Ir2ZnGa2 (I4/mmm)

This crystal was derived from Ir2ZnB2 (I4/mmm) by replacing B by Ga.

How was it computed?
VASP relaxed the cell in PBE, with PBE PAW potentials (Zn, Ga_d, Ir), a 520 eV cutoff, Gaussian smearing of 0.1 eV. A copy was also relaxed with the machine-learned potential SevenNet-l3i5.

Computing times, on virtual CPUs of a shared server
Method | k-points | One run
PBE (VASP) | 11×11×11 | 2.8 min on 2 CPUs
LAK (VASP) | 11×11×11 | 9.1 min on 8 CPUs
SevenNet-l3i5 | n/a | under 1 s on 1 CPU
One run is the wall time to compute the 5-atom cell from scratch, at fixed geometry with those k-points, plus any analysis of its bands, orbitals and charges, which differs between methods.

A machine-learned potential finds that this structure, once disturbed, distorts and gains at least 55 meV per atom. The density of states is a broadened average over interpolated bands, and can be 20% or more from the value at the Fermi level itself.

Where are the atoms?
data_Ir2ZnGa2
_symmetry_space_group_name_H-M 'I4/mmm'
_symmetry_Int_Tables_number 139
_cell_length_a 3.565
_cell_length_b 3.565
_cell_length_c 12.573
_cell_angle_alpha 90
_cell_angle_beta 90
_cell_angle_gamma 90
loop_
_atom_site_label
_atom_site_fract_x
_atom_site_fract_y
_atom_site_fract_z
Ga1 0 0.5 0.25
Zn1 0 0 0
Ir1 0 0 0.3956

What does the calculation predict?
Property | PBE | SevenNet-l3i5
Formation energy (eV/atom) | −0.109 | −0.090
Volume per atom (Å³) | 15.98 | 16.46
Density of states at E_F (states/eV per atom) | 0.50 | n/a

It has no band gap in PBE, and the states at the Fermi level are mainly Ir d.

What is known of its stability?
At 0 K, SevenNet-l3i5 finds it unstable against strain.